Relaxed structures: In2Al5

In In2Al5, every In atom was replaced by Mg, Ga or Tl. Each began in the structure of In2Al5, and the atoms and the lattice relaxed within its symmetry.

In2Al5 (C2/m), relaxed in LDA (VASP):
{"group": "C2/m", "cell": {"a": 8.963, "b": 2.972, "c": 9.998, "beta": 95.16}, "sites": [["Al", "2d", 0, 0.5, 0.5], ["Al", "4i", 0.0718, 0, 0.7418], ["Al", "4i", 0.215, 0, 0.3795], ["In", "4i", 0.1409, 0.5, 0.0963]]}

Mg2Al5 (C2/m), held on the lattice of In2Al5, relaxed in LDA (VASP):
{"group": "C2/m", "cell": {"a": 8.964, "b": 2.972, "c": 9.999, "beta": 95.17}, "sites": [["Al", "2d", 0, 0.5, 0.5], ["Al", "4i", 0.0658, 0, 0.7513], ["Al", "4i", 0.219, 0, 0.3718], ["Mg", "4i", 0.1453, 0.5, 0.0939]]}
